Relaxed structures: Co3PtNiSi5

In Co3PtNiSi5, every Co atom was replaced by Ru, Pd or Ir. Each began in the structure of Co3PtNiSi5, and the atoms and the lattice relaxed within its symmetry.

Pd3PtNiSi5 (P4mm), held on the lattice of Co3PtNiSi5, relaxed in PBE:
{"group": "P4mm", "cell": {"a": 2.805, "c": 14.815}, "sites": [["Ni", "1a", 0, 0, 0.6022], ["Pd", "1a", 0, 0, 0.2012], ["Pd", "1a", 0, 0, 0.7879], ["Pd", "1a", 0, 0, 0.9952], ["Pt", "1a", 0, 0, 0.4136], ["Si", "1b", 0.5, 0.5, 0.0986], ["Si", "1b", 0.5, 0.5, 0.3058], ["Si", "1b", 0.5, 0.5, 0.5171], ["Si", "1b", 0.5, 0.5, 0.6862], ["Si", "1b", 0.5, 0.5, 0.8923]]}
